Computed properties of TlSnBi (P3m1)

This crystal was modelled from InSnBi (P3m1) by replacing In by Tl.

PBEsol: plane-wave DFT (our DFT code), gave the structure
HSE06: hybrid DFT (our DFT code), at the PBEsol geometry
PET-OMAD-S: machine-learned potential, relaxed for itself
r2SCAN: meta-GGA DFT (VASP), relaxed for itself

Computing times, on virtual CPUs of a shared AMD EPYC server
Method | k-points | One run
PBEsol (our DFT code) | 12×12×4 | 48 s on 1 CPU
r2SCAN (VASP) | 12×12×4 | not given
mBEEF (VASP) | 12×12×4 | not given
HSE06 (our DFT code) | 11×11×4 | 1.7 min on 4 CPUs
RPA@r2SCAN (VASP) | n/a | not given
PET-OMAD-S | n/a | under 1 s on 1 CPU
One run is the wall time to compute the 3-atom cell from scratch, at fixed geometry with those k-points, plus any analysis of its bands, orbitals and charges, which differs between methods. The RPA's time for a cell covers about twenty starts of its program, on the primitive cell and several k-meshes, which count as one run.

PBEsol: This metal's shear constants change too much with the k-mesh or smearing to give. HSE06 tends to make a metal's bands too wide and its moments too large, so a GGA is often nearer to measurement. The density of states is a broadened average over interpolated bands, and can be 20% or more from the value at the Fermi level itself.

Property | PBEsol | HSE06 | PET-OMAD-S | r2SCAN
Formation energy (eV/atom) | 0.016 | n/a | 0.020 | 0.140
Volume per atom (Å³) | 28.78 | n/a | 28.55 | 30.25
Bulk modulus (GPa) | 46 | n/a | n/a | n/a
Density of states within 0.4 eV of E_F (states/eV per atom) | 0.50 | 0.45 | n/a | 0.48

It has no band gap in PBEsol, and the states at the Fermi level are mainly Bi p and Sn p. It has none in HSE06 either.

At 0 K, PBEsol finds no imaginary vibration at the zone centre, though PET-OMAD-S finds almost no stiffness against one strain. The RPA's numerical error is about 5 meV per atom in a crystal with a clear gap and 15 in one without, or at times three times that, so it doesn't resolve smaller differences. In RPA@r2SCAN (VASP), at the PBEsol geometry and so with some strain energy, this crystal's formation energy from the elements is 0.088 eV/atom.

The crystal is trigonal (P3m1). Its primitive cell in fractional coordinates:
a, b, c = 3.438, 3.438, 8.436 Å; α, β, γ = 90°, 90°, 120°
Tl 0 0 0.9977
Sn 0.3333 0.6667 0.3293
Bi 0.6667 0.3333 0.651